Tetragonal ScCu2Co from first principles

ScCu2Co was derived from ZrIr2Co (P4/mmm) by replacing Zr by Sc, then replacing Ir by Cu.

How was it computed?
The geometry is from PBEsol (VASP, 500 eV cutoff) under symmetry constraints. Single-point runs followed with the hybrid HSE06 (our DFT code). Values from the machine-learned potential SevenNet-l3i5 and LDA (our DFT code) follow a separate relaxation.

Computing times, on virtual CPUs of a shared AMD EPYC server
Method | k-points | One run
PBEsol (VASP) | 9×9×10 | not given
LDA (our DFT code) | 9×9×10 | 12 s on 1 CPU
r2SCAN (Quantum ESPRESSO) | 9×9×10 | not given
HSE06 (our DFT code) | 7×7×8 | 36 s on 2 CPUs
SevenNet-l3i5 | n/a | under 1 s on 1 CPU
PBEsol+DMFT (w2dynamics) | 16×16×16 | not given
One run is the wall time to compute the 4-atom cell from scratch, at fixed geometry with those k-points, plus any analysis of its bands, orbitals and charges, which differs between methods. DMFT's k-points and times are for primitive cells, which can have fewer atoms, and one run covers its bands and all the iterations of its loop.

The properties listed below are for a state with no moment on Co. The Fermi velocity is from interpolated bands, which at times puts it 10 to 20% too low. HSE06 tends to make a metal's bands too wide and its moments too large, so a GGA is often nearer to measurement. The density of states is a broadened average over interpolated bands, and can be 20% or more from the value at the Fermi level itself.

Where are the atoms?
Tetragonal, P4/mmm (No. 123), with a = 3.597 Å, c = 3.964 Å
Co 1c (1/2, 1/2, 0)
Sc 1a (0, 0, 0)
Cu 2e (0, 1/2, 1/2)

What does the calculation predict?
Property | PBEsol | HSE06 | SevenNet-l3i5 | LDA
Formation energy (eV/atom) | −0.150 | n/a | −0.130 | −0.191
Volume per atom (Å³) | 12.82 | n/a | 13.62 | 12.29
Bulk modulus (GPa) | n/a | n/a | 128 | n/a
Density of states at E_F (states/eV per atom) | 0.22 | 0.14 | n/a | 0.21
Mean Fermi velocity (10⁵ m/s) | 3.6 | n/a | n/a | 3.5

It has no band gap in PBEsol. It has none in HSE06 either. Dynamical mean-field theory (PBEsol+DMFT in w2dynamics; U = 7.3 eV and J = 0.88 eV on Co d) describes the paramagnet at 600 K. Such results depend on U and J. The paramagnet is a Fermi liquid. It has a mass enhancement of 1.1 and no large unscreened d moment.

What is known of its stability?
At 0 K, SevenNet-l3i5 finds it unstable, with imaginary vibration in a supercell of 32 atoms (down to 51i cm⁻¹).